Crystal record: Sc3AlSi2 (Immm)

The starting structure is a calculated one from the Alexandria database (agm005799067).

Method
Structure relaxed by r2SCAN in a DFT program. Relaxed separately: the hybrid HSE06, PBEsol and the machine-learned potential SevenNet-0.

Computing times, on virtual CPUs of a shared AMD EPYC server
Method | k-points | One run
r2SCAN | 10×10×10 | 59 s on 1 CPU
PBEsol | 10×10×10 | 32 s on 1 CPU
r2SCAN+rVV10 | 10×10×10 | 46 s on 1 CPU
HSE06 | 8×8×8 | 34 s on 6 CPUs
SevenNet-0 | n/a | under 1 s on 1 CPU
One run is the wall time to compute the 6-atom cell from scratch, at fixed geometry with those k-points, plus any analysis of its bands, orbitals and charges, which differs between methods.

HSE06 tends to make a metal's bands too wide and its moments too large, so a GGA is often nearer to measurement. The density of states is a broadened average over interpolated bands, and can be 20% or more from the value at the Fermi level itself.

Structure
data_Sc3AlSi2
_symmetry_space_group_name_H-M 'Immm'
_symmetry_Int_Tables_number 71
_cell_length_a 3.871
_cell_length_b 4.072
_cell_length_c 14.288
_cell_angle_alpha 90
_cell_angle_beta 90
_cell_angle_gamma 90
loop_
_atom_site_label
_atom_site_fract_x
_atom_site_fract_y
_atom_site_fract_z
Al1 0 0 0.5
Si1 0 0.5 0.1327
Sc1 0 0 0
Sc2 0.5 0 0.1743

Properties
Property | Method and value
Formation energy (eV/atom) | r2SCAN gives −0.745, HSE06 gives −0.760, PBEsol gives −0.736, SevenNet-0 gives −0.750
Volume per atom (Å³) | r2SCAN gives 18.77, HSE06 gives 18.71, PBEsol gives 18.32, SevenNet-0 gives 18.93
Bulk modulus (GPa) | PBEsol gives 98, SevenNet-0 gives 88
Density of states at E_F (states/eV per atom) | r2SCAN gives 0.55, HSE06 gives 0.45, PBEsol gives 0.59
Shear modulus (GPa) | PBEsol gives 65, SevenNet-0 gives 35
Debye temperature from elasticity (K) | PBEsol gives 556, SevenNet-0 gives 414
Highest phonon at Γ (cm⁻¹) | r2SCAN gives 373, HSE06 gives 378, PBEsol gives 375, SevenNet-0 gives 314

It has no band gap in r2SCAN, and the states at the Fermi level are mainly Sc d. It has none in HSE06 either.

Stability
At 0 K, r2SCAN finds no imaginary vibration at the zone centre.